Relaxed structures: Ru2GeSi

Films of Ru2GeSi were cut with (010) or (100) faces. Each has the bulk's composition, and bare surfaces. Indices refer to the conventional cell of the ordered crystal (Pmn21). The in-plane lattice was held at the bulk's, and all atoms relaxed.

The (010) surface of Ru2GeSi (Pmn21), 11.7 Å film, relaxed in PBEsol (GPAW):
16
Lattice="6.3749 0 0 0 2.9747 0 0 0 23.9933" pbc="T T F"
Ge 2.845 1.487 6.596
Ru 1.129 0 7.735
Ru 5.14 1.487 7.657
Si 3.531 0 8.704
Si 0.358 1.487 9.497
Ru 4.483 1.487 10.424
Ru 1.954 0 10.519
Ge 6.059 0 11.669
Ge 2.872 1.487 12.324
Ru 5.142 1.487 13.474
Ru 1.295 0 13.569
Si 3.545 0 14.496
Si 0.344 1.487 15.289
Ru 1.952 0 16.336
Ru 4.317 1.487 16.258
Ge 6.033 0 17.397

The (100) surface of Ru2GeSi (Pmn21), 8.9 Å film, relaxed in PBEsol (GPAW):
24
Lattice="5.8638 0 0 0 6.3749 0 0 0 20.4358" pbc="T T F"
Ge 3.22 6.076 6.471
Ru 1.334 1.299 6.611
Ru 4.432 1.817 6.615
Si 0.346 3.439 6.668
Ge 2.609 2.862 7.898
Si 5.523 0.313 7.997
Ru 4.502 4.473 7.974
Ru 1.498 5.107 7.981
Ru 1.366 1.277 9.48
Ru 4.388 1.964 9.471
Si 0.367 3.546 9.504
Ge 3.288 6.076 9.482
Si 5.497 0.359 10.932
Ge 2.576 2.889 10.953
Ru 4.498 4.465 10.955
Ru 1.476 5.152 10.965
Si 0.341 3.5 12.439
Ru 1.362 1.286 12.461
Ru 4.366 1.919 12.455
Ge 3.254 6.049 12.538
Si 5.518 0.251 13.768
Ru 4.529 4.487 13.825
Ru 1.432 5.004 13.821
Ge 2.644 2.889 13.965
